Relaxed structures: Ti5TaC5

One point defect at a time was put into Ti5TaC5: Ti vacancy (site 2 of 3); Ta interstitial; O interstitial. The perfect cell has 33 atoms. Its lattice was held, and the atoms relaxed.

Ti5TaC5 (P-1), relaxed in PBEsol:
{"group": "P-1", "cell": {"a": 4.319, "b": 5.293, "c": 6.115, "alpha": 73.15, "beta": 90.0, "gamma": 65.92}, "sites": [["C", "1f", 0.5, 0, 0.5], ["C", "2i", 0.1677, 0.6646, 0.3302], ["C", "2i", 0.1682, 0.6633, 0.8385], ["Ta", "1b", 0, 0, 0.5], ["Ti", "1a", 0, 0, 0], ["Ti", "2i", 0.3225, 0.3549, 0.1694], ["Ti", "2i", 0.3291, 0.342, 0.6544]]}

A neutral Ti vacancy (site 2 of 3) in Ti5TaC5 (P-1), 33-atom cell, relaxed in r2SCAN:
32
Lattice="-2.9134 -2.1745 -5.8411 1.9534 4.349 -5.8396 4.8667 -6.5235 0.0016" pbc="T T T"
Ti 1.827 -2.203 -10.68
Ti 0.057 0.042 -9.689
C 0 2.172 -9.735
C 2.928 -2.183 -8.754
Ta 2.909 -4.35 -8.745
Ti 0.983 2.179 -7.939
Ti 0.923 -2.166 -7.839
C 0.968 0.001 -7.775
C 0.962 -4.341 -7.744
C 3.904 -4.34 -6.786
C -0.96 -2.157 -6.832
Ti 4.022 -2.181 -6.831
Ti -0.854 -0.009 -6.83
C 3.912 -0.02 -6.782
Ti 1.916 -4.332 -5.804
Ti -2.823 -2.182 -5.827
Ti 1.913 -0.001 -5.834
C 0.043 -4.441 -4.89
Ti 4.744 -4.324 -4.858
C 4.882 -2.177 -4.899
C 0.04 0.087 -4.912
Ti 2.962 -6.57 -3.858
C 2.924 -4.335 -3.905
C 2.918 -0.015 -3.918
Ti 2.893 -2.176 -3.789
Ta 0.964 -0.003 -2.964
Ta 0.972 -4.344 -2.92
C 5.838 -4.34 -2.924
C 1.023 -2.181 -2.843
C 3.888 -6.532 -1.961
Ti 3.868 -4.361 -2.016
Ti 2.07 -2.151 -0.932

A neutral Ti vacancy (site 2 of 3) in Ti5TaC5 (P-1), 33-atom cell, relaxed in PBEsol:
32
Lattice="-2.8909 -2.1593 -5.7989 1.9414 4.3185 -5.7989 4.8323 -6.4778 0" pbc="T T T"
Ti 1.828 -2.185 -10.603
C 0.02 2.157 -9.677
Ti 0.055 0.035 -9.621
Ta 2.894 -4.32 -8.685
C 2.91 -2.166 -8.694
Ti 0.976 2.162 -7.871
Ti 0.924 -2.151 -7.783
C 0.957 -4.312 -7.691
C 0.959 0.002 -7.719
Ti 3.99 -2.164 -6.789
C -0.942 -2.145 -6.765
Ti -0.855 -0.007 -6.784
C 3.884 -4.311 -6.738
C 3.888 -0.017 -6.732
Ti 1.907 -4.303 -5.766
Ti -2.814 -2.167 -5.788
Ti 1.902 -0.001 -5.793
C 0.035 -4.393 -4.859
C 4.84 -2.161 -4.866
C 0.032 0.068 -4.876
Ti 4.722 -4.295 -4.823
C 2.909 -4.307 -3.881
C 2.903 -0.013 -3.891
Ti 2.938 -6.517 -3.835
Ti 2.881 -2.161 -3.769
Ta 0.966 -4.312 -2.898
C 5.798 -4.312 -2.907
Ta 0.96 -0.005 -2.938
C 1.011 -2.164 -2.837
Ti 3.843 -4.328 -1.998
C 3.858 -6.485 -1.941
Ti 2.046 -2.141 -0.931

A neutral Ta interstitial in Ti5TaC5 (P-1), 33-atom cell, relaxed in r2SCAN:
34
Lattice="-2.9134 -2.1745 -5.8411 1.9534 4.349 -5.8396 4.8667 -6.5235 0.0016" pbc="T T T"
Ti 1.808 -2.05 -10.658
C 0.01 2.237 -9.841
Ti 0.069 -0.007 -9.592
C 2.953 -6.458 -8.772
Ta 2.961 -4.277 -8.772
C 2.934 -2.104 -8.709
Ti 0.959 2.177 -7.939
C 1.004 -4.276 -7.791
Ti 1.003 -2.125 -7.84
C 1.014 0.044 -7.752
C 3.912 -4.293 -6.787
Ti 4.04 -2.115 -6.809
Ti -0.778 0.126 -6.844
C 3.902 0.074 -6.78
C -1.039 -2.122 -6.735
Ta 1.977 -7.653 -5.823
Ti 1.97 -4.351 -5.844
Ti 1.972 0.112 -5.825
Ti 1.966 3.292 -5.847
C 0.03 -4.298 -4.893
Ti -0.095 -2.117 -4.859
C 4.982 -2.106 -4.932
C 0.044 0.066 -4.88
Ti 4.723 -4.356 -4.823
C 2.93 -4.275 -3.928
C 2.937 0.043 -3.873
Ti 2.943 -2.101 -3.83
Ti 2.984 -6.406 -3.73
Ta 0.995 -4.29 -2.913
C 1.007 -2.122 -2.945
Ta 0.983 0.048 -2.898
Ti 3.876 -4.224 -2.077
C 3.938 -6.466 -1.819
Ti 2.132 -2.178 -1.016

A neutral Ta interstitial in Ti5TaC5 (P-1), 33-atom cell, relaxed in PBEsol:
34
Lattice="-2.8909 -2.1593 -5.7989 1.9414 4.3185 -5.7989 4.8323 -6.4778 0" pbc="T T T"
Ti 1.8 -2.036 -10.578
C 0.012 2.219 -9.779
Ti 0.074 -0.006 -9.526
C 2.935 -6.413 -8.708
Ta 2.942 -4.248 -8.71
C 2.917 -2.089 -8.655
Ti 0.951 2.163 -7.886
Ti 0.994 -2.11 -7.779
C 0.998 -4.245 -7.736
C 1.01 0.043 -7.694
Ti 4.005 -2.1 -6.763
Ti -0.773 0.125 -6.799
C 3.893 -4.26 -6.738
C -1.032 -2.108 -6.683
C 3.882 0.07 -6.73
Ta 1.965 -7.588 -5.784
Ti 1.957 -4.316 -5.806
Ti 1.961 0.102 -5.783
Ti 1.955 3.258 -5.804
C 0.026 -4.265 -4.861
C 4.951 -2.093 -4.903
Ti 4.695 -4.323 -4.788
Ti -0.084 -2.102 -4.823
C 0.038 0.063 -4.848
C 2.911 -4.243 -3.905
Ti 2.926 -2.087 -3.81
C 2.918 0.043 -3.848
Ti 2.97 -6.361 -3.698
Ta 0.989 -4.259 -2.893
C 1 -2.107 -2.92
Ta 0.977 0.049 -2.879
Ti 3.845 -4.194 -2.064
C 3.911 -6.421 -1.799
Ti 2.114 -2.161 -1.014

A neutral O interstitial in Ti5TaC5 (P-1), 33-atom cell, relaxed in r2SCAN:
34
Lattice="-2.9134 -2.1745 -5.8411 1.9534 4.349 -5.8396 4.8667 -6.5235 0.0016" pbc="T T T"
Ti 1.852 -2.173 -10.707
C 0.028 2.175 -9.753
Ti 0.031 -0.007 -9.659
Ta 2.93 -4.349 -8.759
C 2.926 -2.177 -8.756
C -1.933 0.002 -8.764
Ta 2.928 0.005 -8.745
Ti 0.962 -2.168 -7.861
Ti 0.957 2.179 -7.863
C 0.966 -4.349 -7.768
C 0.971 0.002 -7.777
C 3.904 -4.345 -6.783
C -0.962 -2.177 -6.787
Ti 4.015 -2.185 -6.836
Ti -0.858 -0.001 -6.814
C 3.897 -0.001 -6.786
Ti 1.957 -8.586 -5.844
O 1.953 -6.524 -5.84
Ti 1.95 -4.461 -5.835
Ti 1.953 0 -5.84
C 0.002 -4.346 -4.894
C 4.87 -2.179 -4.894
C 0.009 0.001 -4.894
Ti 4.759 -4.339 -4.842
Ti -0.103 -2.187 -4.85
C 2.937 -4.345 -3.922
C 2.936 -0.002 -3.902
Ti 2.937 -6.515 -3.848
Ti 2.95 -2.179 -3.816
C 0.977 -2.175 -2.92
Ta 0.979 -0.005 -2.934
Ti 3.883 -4.358 -1.99
C 3.883 -6.528 -1.916
Ti 2.056 -2.162 -0.99

A neutral O interstitial in Ti5TaC5 (P-1), 33-atom cell, relaxed in PBEsol:
34
Lattice="-2.8909 -2.1593 -5.7989 1.9414 4.3185 -5.7989 4.8323 -6.4778 0" pbc="T T T"
Ti 1.856 -2.158 -10.632
C 0.034 2.158 -9.684
Ti 0.035 -0.007 -9.594
Ta 2.912 -4.319 -8.698
C 2.908 -2.161 -8.694
C -1.916 0.002 -8.703
Ta 2.911 0.005 -8.685
Ti 0.957 -2.152 -7.803
Ti 0.952 2.162 -7.804
C 0.958 -4.317 -7.713
C 0.963 0.003 -7.722
Ti 3.981 -2.169 -6.79
Ti -0.864 -0.001 -6.765
C 3.881 -4.313 -6.734
C -0.951 -2.163 -6.737
C 3.873 -0.001 -6.737
Ti 1.945 -8.526 -5.803
O 1.941 -6.478 -5.799
Ti 1.938 -4.429 -5.795
Ti 1.941 0 -5.799
C 0.001 -4.314 -4.861
C 4.834 -2.164 -4.863
C 0.01 0.001 -4.861
Ti 4.734 -4.308 -4.807
Ti -0.092 -2.171 -4.815
C 2.921 -4.313 -3.896
C 2.92 -0.003 -3.876
Ti 2.916 -6.47 -3.829
Ti 2.931 -2.162 -3.794
C 0.971 -2.159 -2.899
Ta 0.972 -0.005 -2.913
Ti 3.858 -4.326 -1.97
C 3.853 -6.483 -1.903
Ti 2.034 -2.147 -0.984
